Relaxed structures: HfPtSSe3

Biaxial strain was applied to a sheet of HfPtSSe3 in its plane. Positive strain is tensile. Only the atoms relaxed in the strained cells.

A sheet of HfPtSSe3, relaxed in PBEsol (VASP):
6
Lattice="6.0144 0 0 0 3.6572 0 0 0 16.2833" pbc="T T F"
S 5.016 1.829 6.491
Se 2.173 0 6.773
Hf 5.733 0 7.997
Pt 3.173 1.829 8.151
Se 1.053 1.829 9.493
Se 3.903 0 9.772

A sheet of HfPtSSe3, +1% biaxial strain in its plane, relaxed in PBEsol (VASP):
6
Lattice="6.0736 0 0 0 3.6936 0 0 0 16.2833" pbc="T T F"
S 5.061 1.847 6.509
Se 2.198 0 6.791
Hf 5.793 0 7.995
Pt 3.199 1.847 8.152
Se 1.067 1.847 9.478
Se 3.941 0 9.754

A sheet of HfPtSSe3, +2% biaxial strain in its plane, relaxed in PBEsol (VASP):
6
Lattice="6.1337 0 0 0 3.7301 0 0 0 16.2833" pbc="T T F"
S 5.106 1.865 6.528
Se 2.222 0 6.808
Hf 5.855 0 7.993
Pt 3.224 1.865 8.153
Se 1.081 1.865 9.462
Se 3.979 0 9.735

A sheet of HfPtSSe3, +3% biaxial strain in its plane, relaxed in PBEsol (VASP):
6
Lattice="6.1939 0 0 0 3.7667 0 0 0 16.2833" pbc="T T F"
S 5.151 1.883 6.548
Se 2.247 0 6.823
Hf 5.919 0 7.991
Pt 3.249 1.883 8.153
Se 1.095 1.883 9.448
Se 4.018 0 9.714
